Relaxed structures: KLuSe2

In KLuSe2, a fraction x of the Se atoms was replaced by S. Every composition used one cell of 12 atoms with 6 of these sites, and the atoms and the lattice relaxed.

KLuSe2 (P-3m1), relaxed in HSE06 (our DFT code):
{"group": "P-3m1", "cell": {"a": 4.102, "c": 7.836}, "sites": [["K", "1a", 0, 0, 0], ["Lu", "1b", 0, 0, 0.5], ["Se", "2d", "1/3", "2/3", 0.2998]]}

KLuSe2 (P-3m1), relaxed in mBEEF (VASP):
{"group": "P-3m1", "cell": {"a": 4.082, "c": 7.829}, "sites": [["K", "1a", 0, 0, 0], ["Lu", "1b", 0, 0, 0.5], ["Se", "2d", "1/3", "2/3", 0.3018]]}

KLuSe2 (P-3m1), relaxed in CAM-B3LYP (our DFT code):
{"group": "P-3m1", "cell": {"a": 4.125, "c": 7.822}, "sites": [["K", "1a", 0, 0, 0], ["Lu", "1b", 0, 0, 0.5], ["Se", "2d", "1/3", "2/3", 0.7002]]}

K3Lu3Se4S2 (C2/m), relaxed in PBEsol (our DFT code):
{"group": "C2/m", "cell": {"a": 6.903, "b": 11.972, "c": 7.656, "beta": 90.12}, "sites": [["K", "2b", 0, 0.5, 0], ["K", "4g", 0, 0.1588, 0], ["Lu", "2d", 0, 0.5, 0.5], ["Lu", "4h", 0, 0.1607, 0.5], ["S", "4i", 0.1689, 0, 0.3113], ["Se", "8j", 0.1646, 0.3317, 0.2945]]}

K3Lu3Se4S2 (C2/m), relaxed in r2SCAN (our DFT code):
{"group": "C2/m", "cell": {"a": 6.98, "b": 12.102, "c": 7.716, "beta": 90.12}, "sites": [["K", "2b", 0, 0.5, 0], ["K", "4g", 0, 0.1588, 0], ["Lu", "2d", 0, 0.5, 0.5], ["Lu", "4h", 0, 0.1608, 0.5], ["S", "4i", 0.1686, 0, 0.3122], ["Se", "8j", 0.1648, 0.3319, 0.2954]]}

K3Lu3Se4S2 (C2/m), relaxed in r2SCAN+D3(BJ) (our DFT code):
{"group": "C2/m", "cell": {"a": 6.935, "b": 12.023, "c": 7.657, "beta": 90.12}, "sites": [["K", "2b", 0, 0.5, 0], ["K", "4g", 0, 0.1581, 0], ["Lu", "2d", 0, 0.5, 0.5], ["Lu", "4h", 0, 0.161, 0.5], ["S", "4i", 0.1688, 0, 0.3104], ["Se", "8j", 0.1648, 0.3318, 0.2937]]}

K3Lu3Se4S2 (C2/m), relaxed in CAM-B3LYP (our DFT code):
{"group": "C2/m", "cell": {"a": 7.046, "b": 12.216, "c": 7.733, "beta": 90.11}, "sites": [["K", "2b", 0, 0.5, 0], ["K", "4g", 0, 0.1599, 0], ["Lu", "2d", 0, 0.5, 0.5], ["Lu", "4h", 0, 0.1609, 0.5], ["S", "4i", 0.1683, 0, 0.3125], ["Se", "8j", 0.1651, 0.3321, 0.2957]]}

K3Lu3Se2S4 (C2/m), relaxed in PBEsol (our DFT code):
{"group": "C2/m", "cell": {"a": 6.811, "b": 11.811, "c": 7.555, "beta": 90.17}, "sites": [["K", "2a", 0, 0, 0], ["K", "4g", 0, 0.3242, 0], ["Lu", "2c", 0, 0, 0.5], ["Lu", "4h", 0, 0.3275, 0.5], ["S", "8j", 0.1676, 0.1652, 0.3068], ["Se", "4i", 0.1625, 0.5, 0.29]]}

K3Lu3Se2S4 (C2/m), relaxed in r2SCAN (our DFT code):
{"group": "C2/m", "cell": {"a": 6.886, "b": 11.937, "c": 7.617, "beta": 90.16}, "sites": [["K", "2a", 0, 0, 0], ["K", "4g", 0, 0.3241, 0], ["Lu", "2c", 0, 0, 0.5], ["Lu", "4h", 0, 0.3277, 0.5], ["S", "8j", 0.1674, 0.1654, 0.3077], ["Se", "4i", 0.1629, 0.5, 0.2909]]}

K3Lu3Se2S4 (C2/m), relaxed in r2SCAN+D3(BJ) (our DFT code):
{"group": "C2/m", "cell": {"a": 6.842, "b": 11.861, "c": 7.561, "beta": 90.15}, "sites": [["K", "2a", 0, 0, 0], ["K", "4g", 0, 0.3236, 0], ["Lu", "2c", 0, 0, 0.5], ["Lu", "4h", 0, 0.3279, 0.5], ["S", "8j", 0.1676, 0.1653, 0.306], ["Se", "4i", 0.1627, 0.5, 0.2892]]}

K3Lu3Se2S4 (C2/m), relaxed in mBEEF (VASP):
{"group": "C2/m", "cell": {"a": 6.854, "b": 12.011, "c": 7.613, "beta": 90.37}, "sites": [["K", "2a", 0, 0, 0], ["K", "4g", 0, 0.3251, 0], ["Lu", "2c", 0, 0, 0.5], ["Lu", "4h", 0, 0.3272, 0.5], ["S", "8j", 0.1659, 0.1653, 0.3091], ["Se", "4i", 0.161, 0.5, 0.294]]}

K3Lu3Se2S4 (C2/m), relaxed in CAM-B3LYP (our DFT code):
{"group": "C2/m", "cell": {"a": 6.95, "b": 12.048, "c": 7.632, "beta": 90.16}, "sites": [["K", "2a", 0, 0, 0], ["K", "4g", 0, 0.3252, 0], ["Lu", "2c", 0, 0, 0.5], ["Lu", "4h", 0, 0.3278, 0.5], ["S", "8j", 0.1673, 0.1656, 0.3078], ["Se", "4i", 0.1634, 0.5, 0.2912]]}

K3Lu3SeS5 (P31m), relaxed in PBEsol (our DFT code):
{"group": "P31m", "cell": {"a": 6.768, "c": 7.503}, "sites": [["K", "3c", 0, 0.6572, 0.9983], ["Lu", "3c", 0, 0.6611, 0.5031], ["S", "2b", "1/3", "2/3", 0.3065], ["S", "3c", 0, 0.3304, 0.6977], ["Se", "1a", 0, 0, 0.2896]]}

K3Lu3SeS5 (P31m), relaxed in r2SCAN (our DFT code):
{"group": "P31m", "cell": {"a": 6.841, "c": 7.566}, "sites": [["K", "3c", 0, 0.6571, 0.9983], ["Lu", "3c", 0, 0.6612, 0.503], ["S", "2b", "1/3", "2/3", 0.3075], ["S", "3c", 0, 0.3307, 0.6969], ["Se", "1a", 0, 0, 0.2905]]}

K3Lu3SeS5 (P31m), relaxed in r2SCAN+D3(BJ) (our DFT code):
{"group": "P31m", "cell": {"a": 6.798, "c": 7.511}, "sites": [["K", "3c", 0, 0.6565, 0.9983], ["Lu", "3c", 0, 0.6614, 0.503], ["S", "2b", "1/3", "2/3", 0.3059], ["S", "3c", 0, 0.3305, 0.6985], ["Se", "1a", 0, 0, 0.2889]]}

K3Lu3SeS5 (P31m), relaxed in CAM-B3LYP (our DFT code):
{"group": "P31m", "cell": {"a": 6.905, "c": 7.58}, "sites": [["K", "3c", 0, 0.6582, 0.9984], ["Lu", "3c", 0, 0.6613, 0.5028], ["S", "2b", "1/3", "2/3", 0.3076], ["S", "3c", 0, 0.3311, 0.6968], ["Se", "1a", 0, 0, 0.2908]]}

KLuS2 (P-3m1), relaxed in HSE06 (our DFT code):
{"group": "P-3m1", "cell": {"a": 3.938, "c": 7.531}, "sites": [["K", "1a", 0, 0, 0], ["Lu", "1b", 0, 0, 0.5], ["S", "2d", "1/3", "2/3", 0.303]]}

KLuS2 (P-3m1), relaxed in PBEsol (our DFT code):
{"group": "P-3m1", "cell": {"a": 3.881, "c": 7.45}, "sites": [["K", "1a", 0, 0, 0], ["Lu", "1b", 0, 0, 0.5], ["S", "2d", "1/3", "2/3", 0.698]]}

KLuS2 (P-3m1), relaxed in r2SCAN (our DFT code):
{"group": "P-3m1", "cell": {"a": 3.922, "c": 7.514}, "sites": [["K", "1a", 0, 0, 0], ["Lu", "1b", 0, 0, 0.5], ["S", "2d", "1/3", "2/3", 0.3029]]}

KLuS2 (P-3m1), relaxed in r2SCAN+D3(BJ) (our DFT code):
{"group": "P-3m1", "cell": {"a": 3.898, "c": 7.461}, "sites": [["K", "1a", 0, 0, 0], ["Lu", "1b", 0, 0, 0.5], ["S", "2d", "1/3", "2/3", 0.3013]]}

KLuS2 (P-3m1), relaxed in mBEEF (VASP):
{"group": "P-3m1", "cell": {"a": 3.927, "c": 7.523}, "sites": [["K", "1a", 0, 0, 0], ["Lu", "1b", 0, 0, 0.5], ["S", "2d", "1/3", "2/3", 0.3049]]}

KLuS2 (P-3m1), relaxed in CAM-B3LYP (our DFT code):
{"group": "P-3m1", "cell": {"a": 3.959, "c": 7.526}, "sites": [["K", "1a", 0, 0, 0], ["Lu", "1b", 0, 0, 0.5], ["S", "2d", "1/3", "2/3", 0.6971]]}
